Relaxed structures: BaY2O4

Biaxial strain was applied to BaY2O4 in the (110) plane. Positive strain is tensile. Indices refer to the conventional cell of the ordered crystal (Fd-3m). The atoms and the rest of the lattice relaxed, so that the only stress is the imposed one.

BaY2O4 (Fd-3m), +0.75% biaxial strain in the (110) plane, relaxed in r2SCAN (VASP):
{"group": "Imma", "cell": {"a": 6.988, "b": 7.093, "c": 10.031}, "sites": [["Ba", "4e", 0, 0.25, 0.3729], ["O", "8h", 0, 0.0409, 0.7719], ["O", "8i", 0.21, 0.25, 0.979], ["Y", "4a", 0, 0, 0], ["Y", "4d", 0.25, 0.25, 0.75]]}

BaY2O4 (Fd-3m), +0.75% biaxial strain in the (110) plane, relaxed in PBEsol (VASP):
{"group": "Imma", "cell": {"a": 6.935, "b": 7.04, "c": 9.956}, "sites": [["Ba", "4e", 0, 0.25, 0.3729], ["O", "8h", 0, 0.0405, 0.7717], ["O", "8i", 0.2104, 0.25, 0.9791], ["Y", "4a", 0, 0, 0], ["Y", "4d", 0.25, 0.25, 0.75]]}

BaY2O4 (Fd-3m), +1.5% biaxial strain in the (110) plane, relaxed in r2SCAN (VASP):
{"group": "Imma", "cell": {"a": 6.938, "b": 7.146, "c": 10.106}, "sites": [["Ba", "4e", 0, 0.25, 0.3709], ["O", "8h", 0, 0.0407, 0.7731], ["O", "8i", 0.2111, 0.25, 0.9785], ["Y", "4a", 0, 0, 0], ["Y", "4d", 0.25, 0.25, 0.75]]}

BaY2O4 (Fd-3m), +1.5% biaxial strain in the (110) plane, relaxed in PBEsol (VASP):
{"group": "Imma", "cell": {"a": 6.886, "b": 7.092, "c": 10.03}, "sites": [["Ba", "4e", 0, 0.25, 0.371], ["O", "8h", 0, 0.0403, 0.7729], ["O", "8i", 0.2114, 0.25, 0.9787], ["Y", "4a", 0, 0, 0], ["Y", "4d", 0.25, 0.25, 0.75]]}

BaY2O4 (Fd-3m), +2.25% biaxial strain in the (110) plane, relaxed in r2SCAN (VASP):
{"group": "Imma", "cell": {"a": 6.89, "b": 7.199, "c": 10.181}, "sites": [["Ba", "4e", 0, 0.25, 0.3692], ["O", "8h", 0, 0.0406, 0.7743], ["O", "8i", 0.2122, 0.25, 0.9781], ["Y", "4a", 0, 0, 0], ["Y", "4d", 0.25, 0.25, 0.75]]}

BaY2O4 (Fd-3m), +2.25% biaxial strain in the (110) plane, relaxed in PBEsol (VASP):
{"group": "Imma", "cell": {"a": 6.837, "b": 7.145, "c": 10.104}, "sites": [["Ba", "4e", 0, 0.25, 0.3694], ["O", "8h", 0, 0.0401, 0.774], ["O", "8i", 0.2125, 0.25, 0.9782], ["Y", "4a", 0, 0, 0], ["Y", "4d", 0.25, 0.25, 0.75]]}

BaY2O4 (Fd-3m), +2.25% biaxial strain in the (110) plane, other dimensions held, relaxed in r2SCAN (VASP):
{"group": "Imma", "cell": {"a": 7.04, "b": 7.199, "c": 10.181}, "sites": [["Ba", "4e", 0, 0.25, 0.3721], ["O", "8h", 0, 0.0418, 0.7728], ["O", "8i", 0.2097, 0.25, 0.9785], ["Y", "4a", 0, 0, 0], ["Y", "4d", 0.25, 0.25, 0.75]]}

BaY2O4 (Fd-3m), +2.25% biaxial strain in the (110) plane, other dimensions held, relaxed in PBEsol (VASP):
{"group": "Imma", "cell": {"a": 6.987, "b": 7.145, "c": 10.104}, "sites": [["Ba", "4e", 0, 0.25, 0.3722], ["O", "8h", 0, 0.0413, 0.7726], ["O", "8i", 0.2101, 0.25, 0.9786], ["Y", "4a", 0, 0, 0], ["Y", "4d", 0.25, 0.25, 0.75]]}
